Crystal record: NaV2Cr3O8 (Cm)

The starting structure is that of LiCr3Fe2O8 (R3m), with Fe replaced by V, and Li replaced by Na.

VASP relaxed the atoms and the lattice in PBE+U, with PBE PAW potentials (O, Na_pv, V_pv, Cr_pv), a 520 eV cutoff, Gaussian smearing of 0.05 eV, U = 3.25 eV on V d, U = 3.7 eV on Cr d and 5×5×5 k-points along the computed cell's own vectors. r2SCAN was run once at that geometry, with no U, from the same starting spins. Its potential for Cr has the 3p shell in the core. The spins are collinear and spin–orbit coupling is left out, so no moment has an orbital part. An atom's moment is the part within a sphere round it, so the atoms' moments needn't add up to the cell's. In a test, such moments on V to Ni lay typically 0.2 to 0.4 μB from measured ordered moments. In a test, a search of spin orders like the one below ended with antiparallel spins for three in four known antiferromagnets, and with parallel ones for seven in eight ferromagnets.

Computing times, on virtual CPUs of a shared Intel Xeon server
Method | k-points | Work | Runs | Total CPU time
PBE+U (VASP) | 5×5×5 | 1 cell of 14 atoms, relaxed | 7 | 2.3 h
r2SCAN (VASP) | 5×5×5 | 1 cell of 14 atoms, fixed geometry | 1 | 69 min
A total includes any relaxation, mostly from another method's geometry, and further runs for band edges, spin states, other properties or references, whose cells and meshes can differ.

The relaxed crystal lies within 0.1 Å of the higher symmetry R3m. In a test of crystals so near a higher symmetry, about one in twenty had stopped over 1 meV per atom short of its minimum. The PBE+U formation energy is against the pure elements, each relaxed by the same method but with no U on V or Cr. It includes the fitted corrections of Wang et al. (2021) that the Materials Project uses: −0.687 eV for each O, −1.700 eV for each V and −1.999 eV for each Cr. In a test on known compounds, such values lay typically 0.05 eV per atom from measured enthalpies, and over 0.18 in one case of ten. It doesn't show whether the crystal is stable against other compounds.

Property | Method and value
Net spin moment of the 14-atom cell | PBE+U gives 3.00 μB, r2SCAN gives 3.00 μB
Formation energy | PBE+U gives −2.351 eV/atom
Volume | PBE+U gives 11.42 Å³ per atom

In PBE+U the state given has antiparallel spins that don't cancel, and a gap at the computed k-points. Its spins started with sizes of 3 μB on V and 4 μB on Cr. The crystal was first relaxed from a start with parallel spins, and two other patterns of signs were then tried at that geometry. The lower lay 106 meV per atom of Cr or V below the first state, so it was relaxed in its turn and is the one given. The first had parallel spins, with a net moment of 13.00 μB for this cell. An order that wasn't tried may lie lower. The relaxation kept the symmetry of the atoms and their starting spins. Any distortions of under 0.02 Å were then averaged out. The crystal started in the space group R3m and ended in Cm. That change may belong to this one state at 0 K, and need not be seen in a sample.

The crystal is monoclinic (Cm). Its 14-atom cell in fractional coordinates:
a, b, c = 6.108, 6.094, 6.094 Å; α, β, γ = 60.07°, 59.76°, 59.76°
O 0.3896 0.823 0.3931
O 0.8229 0.3891 0.3891
O 0.3896 0.3931 0.823
O 0.3947 0.392 0.392
O 0.8649 0.8683 0.8683
O 0.8688 0.8666 0.3987
O 0.8688 0.3987 0.8666
O 0.398 0.8699 0.8699
Na 0.2508 0.25 0.25
V 0.001 0.9997 0.9997
V 0.6229 0.6212 0.6212
Cr 0.6218 0.622 0.1344
Cr 0.6218 0.1344 0.622
Cr 0.1345 0.6219 0.6219

Spin moments in μB, in the same order of atoms:
PBE+U: 0.00 −0.03 0.00 −0.02 −0.02 −0.01 −0.01 −0.03 0.00 1.89 −1.85 2.94 2.94 −2.91
r2SCAN: 0.01 0.01 0.01 0.00 −0.01 0.00 0.00 0.00 0.00 1.83 −1.79 2.86 2.86 −2.84